Computed properties of Ag3TiF7 (R3m)

The starting structure is a calculated one from the Alexandria database (agm005952369).

How was it computed?
We optimised the atoms and lattice with plane-wave r2SCAN in our DFT code, keeping the symmetry. We then ran the hybrid HSE06 (our DFT code) on the result. For comparison we relaxed it with PBEsol (our DFT code).

Computing times, on virtual CPUs of a shared AMD EPYC server
Method | k-points | One run
r2SCAN (our DFT code) | 5×5×5 | 46 s on 1 CPU
PBEsol (our DFT code) | 5×5×5 | 33 s on 1 CPU
r2SCAN+rVV10 (our DFT code) | 5×5×5 | 28 s on 1 CPU
TASK (VASP) | 5×5×5 | not given
HSE12s (our DFT code) | 3×3×3 | 58 s on 1 CPU
HSE06 (our DFT code) | 3×3×3 | 58 s on 1 CPU
HSE06+BSE (VASP) | 5×5×5 | not given
One run is the wall time to compute the 11-atom cell from scratch, at fixed geometry with those k-points, plus any analysis of its bands, orbitals and charges, which differs between methods. The time of a method with +BSE in its name includes its semilocal bands and screening, but not the run whose gap it borrows.

What does the calculation predict?
Band gap (eV): r2SCAN gives 1.96, HSE06 gives 3.38, PBEsol gives 1.37
Formation energy (eV/atom): r2SCAN gives −2.311, PBEsol gives −2.016
Volume per atom (Å³): r2SCAN gives 13.21, PBEsol gives 13.03
Mean static permittivity: r2SCAN gives 9.2, PBEsol gives 11.0
Bulk modulus (GPa): PBEsol gives 73
Harmonic-mean electron mass (m_e): r2SCAN gives 0.685, PBEsol gives 0.644

In r2SCAN the gap is indirect; the valence edge is mainly Ag d and F p. TASK in the program VASP disagrees on the harmonic-mean electron mass, giving 0.966 m_e. Excitons were added by the Bethe-Salpeter equation (HSE06+BSE, in VASP), on r2SCAN bands moved rigidly to the gap of HSE06. In tests, such excitons' binding energies lay 10 to 90% above those of published calculations. The ions are held still. In a polar crystal their screening weakens the real binding, at times severalfold if it is well under 1 eV. HSE06's gap is often 1 to 3 eV too narrow in a wide-gap crystal, and about 1 eV in a thin film, which puts the excitons too low by as much, and an index up to 15% too high. In HSE06+BSE, the lowest direct exciton's binding energy is 1.11 eV and the lowest bright exciton's energy is 2.42 eV. The binding energy counts from the smallest direct gap, and that exciton is dark or weak.

What is known of its stability?
At 0 K, r2SCAN finds no imaginary vibration at the zone centre.

Where are the atoms?
The crystal is trigonal (R3m). Its primitive cell in POSCAR format:
Ag3TiF7
1.0
3.5986 3.2404 2.0776
0 3.2404 -4.1553
-3.5986 3.2404 2.0776
F Ti Ag
7 1 3
Direct
0.4252 0.4252 0.4252
0.8761 0.5198 0.8761
0.8761 0.8761 0.5198
0.5198 0.8761 0.8761
0.4258 0.8757 0.4258
0.4258 0.4258 0.8757
0.8757 0.4258 0.4258
0.6222 0.6222 0.6222
0.1388 0.7224 0.1388
0.1388 0.1388 0.7224
0.7224 0.1388 0.1388

Ti has 7 F at 1.92 to 1.98 Å.